Relaxed structures: VNi2

The outermost plane of V on both faces of a (010) film of VNi2 was replaced by Cr or Mo. The film has 12 atoms in its cell. They relaxed, at the in-plane lattice that an earlier step gave it.

A (010) film of VNi2, about 7 Å thick, relaxed in PBE (VASP):
12
Lattice="7.6133 0 0 0 2.5361 0 0 0 18.3432" pbc="T T F"
Ni 1.31 1.268 6.5
Ni 6.304 1.268 6.5
V 3.807 1.268 6.619
V 0 0 8.245
Ni 2.532 0 8.285
Ni 5.081 0 8.285
Ni 1.275 1.268 10.058
V 3.807 1.268 10.098
Ni 6.339 1.268 10.058
V 0 0 11.724
Ni 2.497 0 11.843
Ni 5.116 0 11.843

A (010) film of VNi2, about 7 Å thick, relaxed in AM05 (SIESTA):
12
Lattice="7.6133 0 0 0 2.5361 0 0 0 18.3432" pbc="T T F"
Ni 1.298 1.268 6.622
Ni 6.315 1.268 6.622
V 3.807 1.268 6.7
V 0 0 8.26
Ni 2.543 0 8.316
Ni 5.071 0 8.316
Ni 1.264 1.268 10.027
Ni 6.349 1.268 10.027
V 3.807 1.268 10.084
V 0 0 11.643
Ni 2.509 0 11.722
Ni 5.105 0 11.722

A (010) film of VNi2, about 7 Å thick, with Cr for the outermost V, spin-polarized, relaxed in PBE (VASP):
12
Lattice="7.6133 0 0 0 2.5361 0 0 0 18.343" pbc="T T F"
Ni 1.251 1.268 6.545
Ni 6.363 1.268 6.545
Cr 3.807 1.268 6.606
V 0 0 8.259
Ni 2.522 0 8.274
Ni 5.091 0 8.274
Ni 1.284 1.268 10.069
V 3.807 1.268 10.084
Ni 6.329 1.268 10.069
Cr 0 0 11.737
Ni 2.556 0 11.798
Ni 5.057 0 11.798

A (010) film of VNi2, about 7 Å thick, with Cr for the outermost V, spin-polarized, relaxed in AM05 (SIESTA):
12
Lattice="7.6133 0 0 0 2.5361 0 0 0 18.343" pbc="T T F"
Ni 1.247 1.268 6.654
Cr 3.807 1.268 6.704
Ni 6.366 1.268 6.654
V 0 0 8.279
Ni 2.532 0 8.303
Ni 5.081 0 8.303
Ni 1.274 1.268 10.04
Ni 6.339 1.268 10.04
V 3.807 1.268 10.064
Cr 0 0 11.639
Ni 2.56 0 11.689
Ni 5.053 0 11.689

A (010) film of VNi2, about 7 Å thick, with Mo for the outermost V, relaxed in PBE (VASP):
12
Lattice="7.6133 0 0 0 2.5361 0 0 0 18.343" pbc="T T F"
Ni 1.284 1.268 6.491
Mo 3.807 1.268 6.493
Ni 6.329 1.268 6.491
V 0 0 8.244
Ni 2.527 0 8.285
Ni 5.086 0 8.285
Ni 1.28 1.268 10.058
V 3.807 1.268 10.099
Ni 6.334 1.268 10.058
Mo 0 0 11.85
Ni 2.522 0 11.852
Ni 5.091 0 11.852

A (010) film of VNi2, about 7 Å thick, with Mo for the outermost V, relaxed in AM05 (SIESTA):
12
Lattice="7.6133 0 0 0 2.5361 0 0 0 18.343" pbc="T T F"
Ni 1.277 1.268 6.608
Mo 3.807 1.268 6.57
Ni 6.337 1.268 6.608
V 0 0 8.267
Ni 2.536 0 8.315
Ni 5.077 0 8.315
Ni 1.27 1.268 10.028
Ni 6.343 1.268 10.028
V 3.807 1.268 10.076
Ni 2.53 0 11.735
Ni 5.083 0 11.735
Mo 0 0 11.773
